Computed properties of Na2PNO6 (Pm)

This crystal was built from K2PNO6 (Pm; itself made from KNO3 by substitution) by replacing K by Na.

Method
GPAW relaxed the cell in PBEsol, with GPAW's PBE PAW data sets, plane waves to 850 eV, Gaussian smearing of 0.02 eV. That geometry also served for the hybrid HSE06@PBE (GPAW). A copy was also relaxed with the machine-learned potential SevenNet-0.

Computing times, on virtual CPUs of a shared server
Method | k-points | One run
PBEsol (GPAW) | 6×5×4 | 5.1 min on 2 CPUs
HSE06@PBE (GPAW) | 4×3×2 | 3.1 min on 2 CPUs
SevenNet-0 | n/a | under 1 s on 1 CPU
One run is the wall time to compute the 10-atom cell from scratch, at fixed geometry with those k-points, plus any analysis of its bands, orbitals and charges, which differs between methods.

An atom moved by 0.9 Å as the cell relaxed, so its bonds may not be those that it was built with. The cell's proportions changed by 60% as it relaxed. The formation energy's elemental references include orthorhombic P.

Structure
The crystal is monoclinic (Pm). Its primitive cell in JSON:
{"lattice_angstrom": [[-3.2828, 0.0, -0.2219], [0.0, -5.5112, 0.0], [2.2289, 0.0, 7.8278]], "species": ["N", "O", "O", "O", "O", "O", "O", "P", "Na", "Na"], "fractional": [[0.6986, 0.0, 0.7515], [0.3913, 0.7336, 0.2064], [0.3913, 0.2664, 0.2064], [0.2143, 0.5, 0.4511], [0.7837, 0.0, 0.6154], [0.6594, 0.8023, 0.8257], [0.6594, 0.1977, 0.8257], [0.355, 0.5, 0.2933], [0.8095, 0.0, 0.1194], [0.0376, 0.5, 0.705]]}

Properties
Property | Method and value
Band gap (eV) | PBEsol gives 3.08, HSE06@PBE gives 5.20
Formation energy (eV/atom) | PBEsol gives −1.490, SevenNet-0 gives −1.487
Volume per atom (Å³) | PBEsol gives 13.89, SevenNet-0 gives 14.63
Bulk modulus (GPa) | SevenNet-0 gives 15

In PBEsol the gap is direct; the valence edge is mainly O p.

Stability
At 0 K, SevenNet-0 finds it unstable, with imaginary vibration in a supercell of 80 atoms (down to 64i cm⁻¹).